Relaxed structures from a DFT study of As on N's site in Si3N4 (P63/m)

They can include metastable forms and reference structures, such as a clean host or a free molecule. Learned potentials proposed many of the starting structures, and made any amorphous part.

A periodic cell (AsN47Si36, charge -1, net moment 1 μB), relaxed in HSE06:
84
Lattice="3.8028 -6.5866 5.8122 -7.6055 0 5.8122 -3.8028 -6.5866 -5.8122" pbc="T T T"
N -2.788 -8.686 -2.183
N -6.176 -6.363 -2.203
N -2.414 -4.588 -2.081
N -1.2 -10.805 -0.965
N -8.817 -6.841 -0.801
Si -3.587 -9.248 -0.743
N -5.159 -8.521 -0.736
N -1.401 -6.749 -0.713
Si -6.204 -5.425 -0.742
Si -1.566 -5.026 -0.667
N -4.803 -4.41 -0.65
N -1.35 -1.956 -0.726
Si -0.828 -10.32 0.731
N -7.569 -8.782 0.706
N -2.782 -8.734 0.731
N -0.102 -8.727 0.745
Si -5.993 -8.088 0.719
Si -8.92 -7.703 0.724
Si -1.415 -7.646 0.748
N -6.183 -6.366 0.726
N -3.789 -2.204 0.728
Si -2.199 -1.51 0.723
N -2.4 -4.588 0.776
Si -3.998 -3.913 0.77
Si -2.426 -11.947 2.146
N -3.851 -10.962 2.155
Si -3.594 -9.261 2.192
N -5.163 -8.528 2.177
N -8.812 -6.825 2.245
N -1.423 -6.744 2.211
Si -6.225 -5.432 2.185
Si 1.404 -5.417 2.184
Si -1.557 -5.02 2.214
N -7.596 -4.37 2.207
N -4.82 -4.419 2.197
N 0.033 -4.355 2.191
Si -7.407 -2.654 2.182
Si 0.248 -2.632 2.172
N -1.35 -1.961 2.167
Si -9.155 -5.11 2.32
N -1.198 -10.794 2.43
N -6.238 -11.24 3.532
Si -7.799 -10.483 3.549
N -7.56 -8.785 3.633
N -2.824 -8.697 3.649
Si -5.996 -8.096 3.635
Si 1.597 -8.07 3.646
Si -1.385 -7.726 3.641
N -6.169 -6.372 3.648
N 1.421 -6.355 3.638
N -2.424 -4.611 3.639
Si -4.001 -3.919 3.626
N -3.759 -2.223 3.581
N -6.575 -2.146 3.622
Si -2.188 -1.492 3.615
Si -5.125 -1.183 3.588
Si -0.197 -10.451 3.727
N 0.012 -8.738 3.683
Si -8.933 -7.753 3.67
Si -5.342 -11.712 4.937
N -3.787 -10.961 5.059
Si -3.607 -9.245 5.093
N -5.213 -8.584 5.11
N -1.409 -6.785 5.088
Si -6.214 -5.427 5.098
Si 1.368 -5.361 5.108
Si -1.6 -5.066 5.077
N -7.577 -4.362 5.113
N -4.822 -4.397 5.063
N -0.046 -4.365 5.081
Si -7.362 -2.64 5.09
As -6.868 -11.859 6.547
N -2.791 -8.753 6.541
Si -6.087 -8.133 6.549
Si -1.366 -7.753 6.521
N -6.203 -6.387 6.544
N 1.402 -6.384 6.531
N -2.45 -4.634 6.499
Si -4.006 -3.897 6.496
N -6.537 -2.135 6.534
Si -1.601 -5.088 7.923
N -4.813 -4.393 7.915
N -5.21 -8.572 7.99
N -1.386 -6.807 7.958

A periodic cell (AsN47Si36, charge -2), relaxed in HSE06:
84
Lattice="3.8028 -6.5866 5.8122 -7.6055 0 5.8122 -3.8028 -6.5866 -5.8122" pbc="T T T"
N -6.164 -6.349 -2.257
N -2.795 -8.675 -2.19
N -2.408 -4.598 -2.069
N -1.179 -10.75 -1.028
Si -3.595 -9.252 -0.751
N -8.826 -6.846 -0.808
Si -6.206 -5.435 -0.791
N -5.163 -8.51 -0.746
N -1.394 -6.763 -0.712
Si -1.557 -5.043 -0.663
N -1.351 -2.002 -0.723
N -4.797 -4.438 -0.642
Si -0.944 -10.378 0.729
N -7.57 -8.784 0.693
N -0.119 -8.765 0.744
N -2.786 -8.738 0.726
Si -5.995 -8.082 0.708
Si -8.926 -7.705 0.719
Si -1.404 -7.668 0.75
N -6.199 -6.363 0.709
N -3.815 -2.266 0.739
Si -2.225 -1.586 0.722
N -2.397 -4.613 0.781
Si -4.008 -3.963 0.78
Si -2.364 -11.883 1.99
N -3.85 -10.961 2.155
Si -3.596 -9.269 2.191
N -5.158 -8.516 2.169
N -8.817 -6.824 2.238
N -1.417 -6.758 2.213
Si -6.243 -5.442 2.179
Si 1.425 -5.43 2.221
Si -1.544 -5.034 2.218
N -4.823 -4.452 2.209
N -7.61 -4.376 2.206
N 0.045 -4.37 2.191
Si -7.42 -2.658 2.183
Si 0.248 -2.649 2.173
N -1.359 -2.01 2.165
Si -9.177 -5.113 2.315
N -1.181 -10.74 2.489
N -6.23 -11.244 3.518
Si -7.78 -10.471 3.513
N -7.549 -8.771 3.595
Si -5.99 -8.092 3.63
Si -1.384 -7.734 3.649
N -2.421 -4.628 3.639
Si -3.994 -3.93 3.624
N -6.577 -2.16 3.622
N -3.758 -2.231 3.579
Si -2.188 -1.467 3.595
Si -5.125 -1.192 3.582
N -2.835 -8.691 3.653
N 0.027 -8.719 3.72
Si 1.607 -8.036 3.668
Si -8.931 -7.758 3.663
N -6.173 -6.373 3.651
N 1.463 -6.332 3.683
Si -0.179 -10.433 3.758
Si -5.356 -11.716 4.935
N -3.796 -10.968 5.055
Si -3.616 -9.253 5.093
N -5.223 -8.592 5.111
N -1.425 -6.797 5.095
Si -6.207 -5.444 5.113
Si -1.583 -5.075 5.076
N -7.568 -4.379 5.122
N -4.817 -4.411 5.058
N -0.045 -4.361 5.072
Si -7.36 -2.658 5.091
Si 1.433 -5.294 5.258
As -6.894 -11.853 6.535
N -2.801 -8.763 6.542
Si -1.361 -7.773 6.521
N 1.317 -6.507 6.525
N -2.441 -4.638 6.494
Si -3.996 -3.902 6.482
N -6.535 -2.147 6.533
Si -6.114 -8.158 6.557
N -6.202 -6.403 6.561
Si -1.583 -5.097 7.916
N -4.802 -4.395 7.891
N -5.22 -8.577 8
N -1.402 -6.822 7.954

A periodic cell (AsN47Si36, charge -3, net moment 1 μB), relaxed in HSE06:
84
Lattice="3.8028 -6.5866 5.8122 -7.6055 0 5.8122 -3.8028 -6.5866 -5.8122" pbc="T T T"
N -2.786 -8.691 -2.197
N -6.146 -6.379 -2.192
N -2.462 -4.667 -2.175
N -1.209 -10.736 -0.752
N -8.662 -6.864 -0.812
Si -1.597 -5.069 -0.761
Si -3.552 -9.252 -0.735
N -5.156 -8.545 -0.729
N -1.381 -6.791 -0.71
Si -6.235 -5.422 -0.729
N -4.823 -4.396 -0.702
N -1.396 -2.036 -0.725
As -11.116 -6.174 0.346
N -7.579 -8.779 0.737
N 0.017 -8.784 0.743
N -2.805 -8.713 0.736
Si -6.005 -8.091 0.727
Si -1.355 -7.76 0.722
Si -8.96 -7.661 0.728
N -6.161 -6.365 0.733
N -2.418 -4.63 0.735
Si -4.006 -3.917 0.735
N -3.786 -2.194 0.726
Si -2.197 -1.486 0.718
Si -0.098 -10.586 0.865
Si -9.366 -4.99 1.923
Si -2.456 -11.975 2.198
Si -5.426 -11.652 2.218
N -3.849 -10.958 2.182
Si -3.584 -9.253 2.188
N -5.164 -8.532 2.186
N -8.823 -6.76 2.217
N -1.391 -6.795 2.179
Si -6.29 -5.41 2.186
Si 1.405 -5.421 2.199
Si -1.575 -5.074 2.177
N -4.829 -4.423 2.181
N 0.012 -4.386 2.202
N -7.629 -4.347 2.196
Si -7.382 -2.666 2.194
Si 0.252 -2.666 2.17
N -1.344 -1.963 2.157
N -1.184 -10.83 2.272
Si -0.203 -10.496 3.639
N -7.575 -8.773 3.642
N -2.803 -8.713 3.645
Si -6.001 -8.096 3.643
Si 1.601 -8.094 3.648
Si -8.935 -7.705 3.621
Si -1.373 -7.74 3.633
N -6.163 -6.366 3.648
N -2.427 -4.656 3.632
Si -4.003 -3.943 3.621
N -6.548 -2.163 3.645
N -3.741 -2.249 3.564
Si -2.176 -1.514 3.622
Si -5.101 -1.187 3.609
N -6.236 -11.206 3.661
Si -7.824 -10.482 3.688
N 0.012 -8.764 3.652
N 1.409 -6.363 3.659
N -3.792 -10.967 5.042
Si -3.59 -9.273 5.094
N -5.165 -8.539 5.105
N -1.409 -6.789 5.084
Si -6.221 -5.422 5.096
Si 1.385 -5.366 5.097
Si -1.602 -5.068 5.101
N -7.602 -4.383 5.092
N -4.806 -4.411 5.087
N -0.037 -4.37 5.085
Si -7.367 -2.663 5.095
Si -5.421 -11.773 5.209
N -2.774 -8.743 6.542
Si -1.363 -7.737 6.536
N -2.45 -4.64 6.548
N -6.479 -2.285 6.542
Si -6.017 -8.114 6.561
N -6.181 -6.368 6.553
N 1.276 -6.349 6.552
Si -4.017 -3.886 6.554
N -5.135 -8.477 8.015
N -1.399 -6.797 7.986
N -4.806 -4.403 8.007

A periodic cell (AsN47Si36, charge -4), relaxed in HSE06:
84
Lattice="3.8028 -6.5866 5.8122 -7.6055 0 5.8122 -3.8028 -6.5866 -5.8122" pbc="T T T"
As -3.525 -6.324 -5.155
N -2.781 -8.706 -2.2
N -6.12 -6.383 -2.212
N -2.457 -4.641 -2.211
N -8.651 -6.848 -0.825
Si -1.611 -5.071 -0.798
N -1.157 -10.8 -0.714
Si -3.577 -9.227 -0.74
N -5.179 -8.541 -0.728
N -1.403 -6.792 -0.729
Si -6.201 -5.416 -0.749
N -4.794 -4.386 -0.715
N -1.369 -2.015 -0.733
N -7.615 -8.762 0.727
N -0.01 -8.751 0.736
N -2.824 -8.7 0.727
Si -6.045 -8.085 0.726
Si -1.374 -7.743 0.712
Si -9.065 -7.619 0.721
N -6.143 -6.355 0.717
N -2.412 -4.629 0.72
Si -3.991 -3.898 0.727
N -3.753 -2.176 0.719
Si -2.139 -1.445 0.726
Si -0.072 -10.587 0.868
Si -9.4 -4.998 1.813
Si -2.451 -11.967 2.187
Si -5.433 -11.654 2.247
N -3.857 -10.954 2.183
Si -3.593 -9.25 2.182
N -5.18 -8.536 2.178
N -8.738 -6.769 2.225
N -1.409 -6.784 2.172
Si -6.312 -5.406 2.17
Si 1.413 -5.428 2.201
Si -1.581 -5.066 2.172
N -4.831 -4.417 2.17
N 0.011 -4.409 2.216
N -7.637 -4.329 2.167
Si -7.381 -2.657 2.185
Si 0.249 -2.691 2.168
N -1.371 -2.037 2.177
N -1.207 -10.793 2.259
Si -0.194 -10.483 3.614
N -2.811 -8.686 3.633
N 0.011 -8.747 3.646
Si -6.001 -8.097 3.642
Si 1.606 -8.09 3.648
Si -8.923 -7.712 3.603
Si -1.377 -7.725 3.625
N -6.151 -6.366 3.64
N -2.434 -4.651 3.634
Si -4.013 -3.941 3.616
N -6.553 -2.16 3.647
N -3.758 -2.247 3.566
Si -2.19 -1.524 3.616
Si -5.11 -1.177 3.616
N -6.234 -11.241 3.718
Si -7.805 -10.503 3.716
N -7.567 -8.793 3.663
N 1.415 -6.358 3.669
N -3.732 -10.952 4.994
Si -3.573 -9.264 5.089
N -5.158 -8.539 5.104
N -1.413 -6.775 5.079
Si -6.218 -5.429 5.091
Si 1.367 -5.357 5.108
Si -1.612 -5.054 5.112
N -7.609 -4.408 5.065
N -4.803 -4.421 5.086
N -0.042 -4.348 5.08
Si -7.36 -2.696 5.095
Si -5.353 -11.766 5.275
N -2.759 -8.726 6.537
Si -1.335 -7.726 6.533
N 1.194 -6.337 6.541
N -6.451 -2.417 6.542
Si -6.031 -8.124 6.556
N -6.177 -6.369 6.551
N -2.458 -4.628 6.567
Si -4.035 -3.862 6.562
N -5.134 -8.461 8.01
N -1.407 -6.795 7.988
N -4.791 -4.42 8.029

A periodic cell (AsN47Si36, charge +4), relaxed in DD-RSH-CAM:
84
Lattice="3.8028 -6.5866 5.8122 -7.6055 0 5.8122 -3.8028 -6.5866 -5.8122" pbc="T T T"
N -2.739 -8.796 -2.174
N -6.169 -6.383 -2.167
N -2.396 -4.58 -2.2
Si -3.594 -9.285 -0.773
N -1.463 -6.721 -0.753
N -4.769 -4.408 -0.761
N -5.115 -8.524 -0.706
N -9.03 -6.788 -0.716
Si -6.147 -5.433 -0.716
Si -1.571 -4.99 -0.705
N -1.359 -1.972 -0.737
N -0.948 -11.079 -0.603
As 0.176 -12.264 0.706
Si -1.054 -9.929 0.724
N -2.565 -8.938 0.732
N -7.56 -8.778 0.745
N -0.032 -8.637 0.715
Si -5.98 -8.093 0.73
Si -8.935 -7.78 0.723
Si -1.336 -7.513 0.732
N -6.163 -6.372 0.726
N -2.395 -4.556 0.736
Si -3.993 -3.897 0.723
N -3.796 -2.192 0.711
Si -2.201 -1.577 0.723
N -0.952 -11.08 2.045
Si -5.395 -11.666 2.143
N -7.55 -4.373 2.144
Si -2.509 -12.103 2.192
N -3.791 -10.98 2.19
Si -3.598 -9.276 2.236
N -5.129 -8.53 2.175
N -9.04 -6.787 2.169
N -1.46 -6.719 2.208
Si -6.146 -5.428 2.174
Si 1.408 -5.417 2.174
Si -1.578 -4.987 2.203
N -4.782 -4.393 2.179
N 0.032 -4.379 2.189
Si 0.245 -2.678 2.164
Si -7.374 -2.636 2.166
N -1.335 -1.956 2.18
Si -9.035 -5.091 2.318
N -6.198 -11.2 3.632
Si -7.763 -10.477 3.627
Si -0.163 -10.471 3.622
N -2.748 -8.781 3.636
N -0.003 -8.772 3.574
Si -5.987 -8.079 3.638
Si 1.61 -8.123 3.615
Si -1.373 -7.714 3.634
N -6.187 -6.366 3.628
N 1.433 -6.394 3.618
Si -3.995 -3.889 3.644
N -6.58 -2.156 3.619
N -3.777 -2.172 3.65
Si -2.177 -1.531 3.637
Si -5.172 -1.171 3.606
N -7.591 -8.767 3.665
Si -8.985 -7.74 3.652
N -2.4 -4.552 3.651
Si -5.24 -11.684 4.95
N -3.747 -10.963 5.104
Si -3.569 -9.227 5.1
N -5.181 -8.586 5.088
N -1.375 -6.777 5.08
Si 1.286 -5.522 5.067
Si -6.196 -5.408 5.081
Si -1.601 -5.061 5.082
N -7.582 -4.374 5.064
N -4.802 -4.39 5.092
N 0.017 -4.394 5.099
Si -7.368 -2.665 5.076
N -2.769 -8.735 6.535
Si -5.984 -8.072 6.531
Si -1.359 -7.733 6.529
N -6.184 -6.36 6.534
N 1.385 -6.417 6.538
N -2.412 -4.606 6.535
Si -3.996 -3.911 6.544
N -6.545 -2.179 6.531
N -5.189 -8.597 7.968
N -1.366 -6.784 7.989
N -4.786 -4.405 8.023

A periodic cell (AsN47Si36, charge +3, net moment 1 μB), relaxed in DD-RSH-CAM:
84
Lattice="3.8028 -6.5866 5.8122 -7.6055 0 5.8122 -3.8028 -6.5866 -5.8122" pbc="T T T"
N -2.746 -8.793 -2.178
N -6.175 -6.396 -2.166
N -2.433 -4.594 -2.171
Si -3.591 -9.3 -0.772
N -1.463 -6.735 -0.752
N -5.115 -8.536 -0.709
N -8.948 -6.838 -0.739
Si -6.183 -5.443 -0.715
Si -1.591 -5.002 -0.704
N -4.804 -4.41 -0.737
N -1.364 -1.979 -0.73
N -0.989 -11.023 -0.633
Si -1.06 -9.969 0.748
N -2.58 -8.944 0.73
N -7.546 -8.815 0.74
N -0.046 -8.657 0.723
Si -5.977 -8.105 0.73
Si -8.908 -7.809 0.717
Si -1.35 -7.537 0.732
N -6.182 -6.387 0.73
N -2.412 -4.579 0.744
Si -4.011 -3.912 0.731
N -3.799 -2.207 0.717
Si -2.207 -1.564 0.728
N -1.059 -10.984 2.136
Si -2.482 -12.084 2.197
N -3.812 -11.001 2.184
Si -3.6 -9.3 2.233
N -5.129 -8.537 2.176
N -8.991 -6.815 2.165
N -1.465 -6.735 2.207
Si -6.191 -5.438 2.178
Si 1.402 -5.426 2.181
Si -1.584 -5.004 2.202
N -7.6 -4.391 2.155
N -4.81 -4.412 2.184
N 0.024 -4.388 2.188
Si -7.396 -2.662 2.17
Si 0.242 -2.684 2.163
N -1.339 -1.969 2.178
Si -9.12 -5.099 2.301
N -6.219 -11.225 3.595
Si -7.783 -10.488 3.634
Si -0.21 -10.471 3.631
N -2.77 -8.785 3.642
N -0.008 -8.771 3.598
Si -5.992 -8.092 3.637
Si 1.598 -8.125 3.627
Si -8.978 -7.754 3.648
Si -1.387 -7.73 3.637
N -6.2 -6.378 3.634
N 1.438 -6.394 3.628
N -2.407 -4.582 3.649
Si -4.002 -3.919 3.64
N -6.586 -2.175 3.618
N -3.771 -2.208 3.635
Si -2.18 -1.539 3.635
Si -5.162 -1.204 3.594
N -7.589 -8.779 3.658
Si -5.294 -11.714 4.942
N -3.785 -10.983 5.096
Si -3.589 -9.254 5.101
N -5.194 -8.592 5.095
N -1.394 -6.797 5.081
Si 1.327 -5.506 5.081
Si -6.212 -5.42 5.085
Si -1.596 -5.082 5.078
N -7.597 -4.383 5.074
N -4.811 -4.41 5.091
N 0.014 -4.41 5.094
Si -7.376 -2.674 5.077
As -7.147 -12.263 6.458
N -2.783 -8.762 6.538
Si -6.006 -8.086 6.537
Si -1.37 -7.756 6.526
N -6.194 -6.37 6.54
N 1.392 -6.413 6.546
N -2.418 -4.639 6.522
Si -3.995 -3.94 6.541
N -6.541 -2.187 6.528
Si -1.6 -5.104 7.945
N -5.204 -8.601 7.975
N -1.381 -6.812 7.982
N -4.798 -4.411 8.015

A periodic cell (AsN47Si36, charge +2), relaxed in DD-RSH-CAM:
84
Lattice="3.8028 -6.5866 5.8122 -7.6055 0 5.8122 -3.8028 -6.5866 -5.8122" pbc="T T T"
N -2.743 -8.779 -2.184
N -6.163 -6.397 -2.169
N -2.449 -4.583 -2.125
Si -3.581 -9.295 -0.775
N -8.841 -6.876 -0.779
N -1.451 -6.733 -0.753
N -5.109 -8.534 -0.711
Si -6.209 -5.442 -0.715
Si -1.592 -4.997 -0.694
N -4.826 -4.403 -0.719
N -1.357 -1.971 -0.729
N -1.015 -10.968 -0.645
N -2.59 -8.929 0.73
N -7.533 -8.824 0.738
N -0.048 -8.655 0.733
Si -5.972 -8.103 0.73
Si -8.888 -7.796 0.699
Si -1.352 -7.538 0.728
N -6.184 -6.386 0.734
Si -4.016 -3.916 0.738
N -3.792 -2.209 0.713
Si -2.199 -1.549 0.728
Si -1.067 -9.969 0.767
N -2.415 -4.585 0.757
Si -2.474 -12.065 2.205
N -3.826 -11.004 2.173
N -1.14 -10.902 2.197
Si -3.599 -9.306 2.235
N -5.124 -8.531 2.177
N -8.942 -6.813 2.16
N -1.459 -6.736 2.206
Si -6.22 -5.434 2.182
Si 1.405 -5.42 2.184
Si -1.578 -5.005 2.205
N -7.62 -4.389 2.175
N -4.819 -4.419 2.188
N 0.027 -4.381 2.189
Si -7.396 -2.671 2.174
Si 0.253 -2.672 2.156
N -1.332 -1.969 2.173
Si -9.183 -5.073 2.299
N -6.231 -11.243 3.56
Si -7.781 -10.487 3.637
Si -0.23 -10.463 3.647
N -2.784 -8.773 3.648
N -0.008 -8.76 3.611
Si -5.989 -8.09 3.639
Si 1.598 -8.117 3.633
Si -8.963 -7.744 3.632
Si -1.393 -7.731 3.638
N -6.2 -6.376 3.64
N 1.445 -6.384 3.633
Si -3.997 -3.934 3.637
N -6.573 -2.177 3.615
N -3.748 -2.234 3.607
Si -2.17 -1.537 3.63
Si -5.13 -1.219 3.587
N -7.58 -8.778 3.659
N -2.404 -4.599 3.651
Si -5.34 -11.755 4.935
N -3.809 -10.994 5.077
Si -3.599 -9.275 5.101
N -5.195 -8.585 5.099
N -1.393 -6.802 5.082
Si 1.355 -5.489 5.09
Si -6.215 -5.418 5.088
Si -1.586 -5.087 5.077
N -7.595 -4.376 5.087
N -4.809 -4.413 5.09
N 0.019 -4.408 5.09
Si -7.367 -2.664 5.076
As -6.984 -12.179 6.491
N -2.784 -8.773 6.536
Si -6.009 -8.088 6.542
Si -1.369 -7.766 6.523
N -6.194 -6.368 6.544
N -2.421 -4.653 6.511
Si -3.99 -3.94 6.54
N -6.527 -2.182 6.522
N 1.399 -6.401 6.551
Si -1.605 -5.116 7.936
N -5.201 -8.589 7.982
N -1.372 -6.824 7.972
N -4.803 -4.402 8.01

A periodic cell (AsN47Si36, charge +1, net moment 1 μB), relaxed in DD-RSH-CAM:
84
Lattice="3.8028 -6.5866 5.8122 -7.6055 0 5.8122 -3.8028 -6.5866 -5.8122" pbc="T T T"
N -2.761 -8.756 -2.183
N -6.168 -6.399 -2.171
N -2.431 -4.602 -2.112
N -1.202 -10.872 -0.789
Si -3.572 -9.307 -0.765
N -8.85 -6.857 -0.778
N -5.113 -8.539 -0.713
N -1.438 -6.755 -0.728
Si -6.197 -5.441 -0.72
Si -1.585 -5.021 -0.682
N -4.807 -4.41 -0.714
N -1.354 -1.965 -0.731
Si -0.957 -10.076 0.731
N -2.597 -8.942 0.732
N -7.547 -8.81 0.729
N -0.04 -8.672 0.735
Si -5.977 -8.107 0.727
Si -8.904 -7.758 0.722
Si -1.371 -7.593 0.74
N -6.169 -6.386 0.731
Si -4.002 -3.914 0.736
N -3.782 -2.204 0.712
Si -2.193 -1.524 0.723
N -2.41 -4.595 0.763
Si -2.49 -12.055 2.204
N -3.854 -11.01 2.169
N -1.21 -10.867 2.249
Si -3.584 -9.316 2.219
N -5.123 -8.541 2.172
N -8.86 -6.841 2.222
N -1.453 -6.752 2.208
Si -6.201 -5.441 2.184
Si 1.397 -5.422 2.174
Si -1.577 -5.021 2.208
N -7.583 -4.393 2.201
N -4.809 -4.417 2.181
N 0.022 -4.378 2.189
Si -7.386 -2.678 2.181
Si 0.249 -2.661 2.163
N -1.339 -1.964 2.171
Si -9.133 -5.113 2.32
N -6.25 -11.255 3.557
Si -7.814 -10.501 3.628
Si -0.22 -10.48 3.643
N -2.791 -8.763 3.645
N -0.001 -8.774 3.617
Si -5.983 -8.107 3.636
Si 1.599 -8.12 3.629
Si -1.388 -7.745 3.637
N -6.172 -6.386 3.641
N 1.416 -6.394 3.616
N -2.423 -4.617 3.644
Si -4.002 -3.927 3.63
N -6.569 -2.174 3.623
N -3.75 -2.23 3.605
Si -2.17 -1.535 3.631
Si -5.131 -1.208 3.599
N -7.565 -8.801 3.67
Si -8.944 -7.768 3.657
Si -5.328 -11.726 4.94
N -3.783 -10.987 5.059
Si -3.589 -9.272 5.098
N -5.184 -8.588 5.1
N -1.402 -6.811 5.082
Si 1.314 -5.466 5.06
Si -6.212 -5.425 5.085
Si -1.619 -5.097 5.079
N -7.591 -4.38 5.096
N -4.819 -4.403 5.079
N -0.04 -4.414 5.087
Si -7.365 -2.661 5.084
As -6.874 -11.938 6.538
N -2.777 -8.779 6.54
Si -6.009 -8.1 6.54
Si -1.366 -7.771 6.525
N -6.188 -6.376 6.538
N 1.398 -6.379 6.536
N -2.453 -4.665 6.51
Si -4.008 -3.924 6.53
N -6.534 -2.166 6.53
Si -1.628 -5.119 7.935
N -5.187 -8.588 7.983
N -1.377 -6.828 7.971
N -4.816 -4.399 7.984

A periodic cell (AsN47Si36), relaxed in DD-RSH-CAM:
84
Lattice="3.8028 -6.5866 5.8122 -7.6055 0 5.8122 -3.8028 -6.5866 -5.8122" pbc="T T T"
N -2.784 -8.736 -2.18
N -6.166 -6.386 -2.186
N -2.431 -4.619 -2.106
N -1.23 -10.835 -0.804
N -8.802 -6.882 -0.8
Si -3.588 -9.276 -0.739
N -5.157 -8.546 -0.731
N -1.419 -6.773 -0.715
Si -6.193 -5.442 -0.726
Si -1.585 -5.048 -0.677
N -4.805 -4.41 -0.708
N -1.355 -1.952 -0.729
Si -0.58 -10.273 0.728
N -7.559 -8.814 0.724
N -2.764 -8.791 0.732
N -0.048 -8.674 0.744
Si -5.989 -8.111 0.725
Si -8.908 -7.75 0.726
Si -1.43 -7.661 0.746
N -6.165 -6.386 0.728
Si -3.996 -3.913 0.736
N -3.781 -2.201 0.708
Si -2.196 -1.501 0.721
N -2.411 -4.606 0.764
Si -2.483 -12.011 2.196
N -3.867 -10.993 2.165
Si -3.598 -9.286 2.192
N -5.166 -8.554 2.184
N -8.802 -6.87 2.25
N -1.437 -6.766 2.205
Si -6.199 -5.448 2.184
Si 1.39 -5.417 2.178
Si -1.576 -5.043 2.205
N -7.574 -4.394 2.21
N -4.809 -4.421 2.177
N 0.014 -4.373 2.189
Si -7.393 -2.677 2.182
Si 0.24 -2.652 2.17
N -1.348 -1.956 2.163
N -1.23 -10.823 2.264
Si -9.107 -5.154 2.345
N -6.258 -11.278 3.558
Si -7.825 -10.514 3.632
Si -0.224 -10.483 3.643
N 0.002 -8.773 3.632
N -2.811 -8.744 3.642
Si -5.998 -8.115 3.642
Si 1.593 -8.105 3.634
Si -1.392 -7.749 3.633
N -6.165 -6.388 3.647
N 1.409 -6.378 3.624
N -2.43 -4.634 3.638
Si -4 -3.934 3.624
N -6.573 -2.174 3.625
N -3.753 -2.242 3.576
Si -2.184 -1.525 3.621
Si -5.125 -1.218 3.587
N -7.566 -8.821 3.686
Si -8.939 -7.787 3.676
Si -5.305 -11.758 4.921
N -3.775 -10.985 5.053
Si -3.597 -9.268 5.09
N -5.191 -8.586 5.109
N -1.405 -6.811 5.081
Si -6.216 -5.424 5.087
Si 1.315 -5.423 5.065
Si -1.621 -5.095 5.078
N -7.596 -4.38 5.101
N -4.825 -4.398 5.073
N -0.058 -4.395 5.088
Si -7.37 -2.658 5.088
As -6.779 -11.904 6.533
N -2.782 -8.781 6.538
Si -6.026 -8.093 6.545
Si -1.369 -7.771 6.519
N -6.178 -6.367 6.54
N 1.399 -6.357 6.535
N -2.466 -4.674 6.507
Si -4.014 -3.922 6.528
N -6.54 -2.161 6.533
Si -1.63 -5.117 7.933
N -5.189 -8.575 7.988
N -1.382 -6.83 7.963
N -4.823 -4.398 7.979

A periodic cell (AsN47Si36, charge -1, net moment 1 μB), relaxed in DD-RSH-CAM:
84
Lattice="3.8028 -6.5866 5.8122 -7.6055 0 5.8122 -3.8028 -6.5866 -5.8122" pbc="T T T"
N -2.792 -8.693 -2.181
N -6.179 -6.36 -2.2
N -2.407 -4.589 -2.073
N -1.191 -10.812 -0.962
N -8.823 -6.847 -0.804
Si -3.594 -9.248 -0.742
N -5.166 -8.52 -0.734
N -1.404 -6.753 -0.713
Si -6.195 -5.419 -0.74
Si -1.564 -5.031 -0.661
N -4.795 -4.406 -0.651
N -1.355 -1.952 -0.727
Si -0.821 -10.314 0.731
N -7.571 -8.783 0.707
N -2.791 -8.731 0.731
N -0.11 -8.716 0.744
Si -5.998 -8.084 0.72
Si -8.926 -7.71 0.723
Si -1.426 -7.645 0.748
N -6.182 -6.362 0.727
N -3.789 -2.202 0.728
Si -2.201 -1.503 0.723
N -2.396 -4.59 0.78
Si -3.991 -3.911 0.77
Si -2.423 -11.943 2.149
N -3.849 -10.964 2.155
Si -3.601 -9.26 2.191
N -5.169 -8.527 2.178
N -8.819 -6.831 2.246
N -1.427 -6.747 2.212
Si -6.216 -5.427 2.186
Si 1.406 -5.412 2.183
Si -1.556 -5.025 2.216
N -7.59 -4.373 2.212
N -4.811 -4.416 2.197
N 0.032 -4.355 2.191
Si -7.413 -2.656 2.181
Si 0.241 -2.632 2.174
N -1.355 -1.956 2.168
Si -9.144 -5.116 2.335
N -1.19 -10.799 2.427
N -6.231 -11.241 3.525
Si -7.794 -10.486 3.551
N -7.563 -8.786 3.635
N -2.828 -8.703 3.648
Si -6.001 -8.092 3.635
Si 1.592 -8.066 3.646
Si -1.39 -7.731 3.641
N -6.17 -6.368 3.648
N 1.418 -6.352 3.636
N -2.42 -4.613 3.64
Si -3.994 -3.919 3.627
N -6.581 -2.151 3.62
N -3.761 -2.223 3.582
Si -2.192 -1.488 3.616
Si -5.131 -1.19 3.587
Si -0.191 -10.453 3.725
N 0.01 -8.739 3.681
Si -8.938 -7.76 3.67
Si -5.333 -11.718 4.924
N -3.783 -10.963 5.054
Si -3.613 -9.246 5.092
N -5.216 -8.578 5.109
N -1.411 -6.791 5.088
Si -6.211 -5.423 5.098
Si 1.371 -5.358 5.105
Si -1.597 -5.071 5.076
N -7.577 -4.363 5.114
N -4.817 -4.397 5.063
N -0.045 -4.366 5.08
Si -7.369 -2.64 5.089
As -6.826 -11.837 6.537
N -2.795 -8.757 6.54
Si -6.091 -8.127 6.548
Si -1.37 -7.757 6.521
N -6.205 -6.382 6.543
N 1.403 -6.377 6.532
N -2.445 -4.635 6.496
Si -4.002 -3.899 6.497
N -6.543 -2.139 6.534
Si -1.598 -5.091 7.917
N -4.808 -4.392 7.917
N -5.214 -8.567 7.99
N -1.388 -6.812 7.958
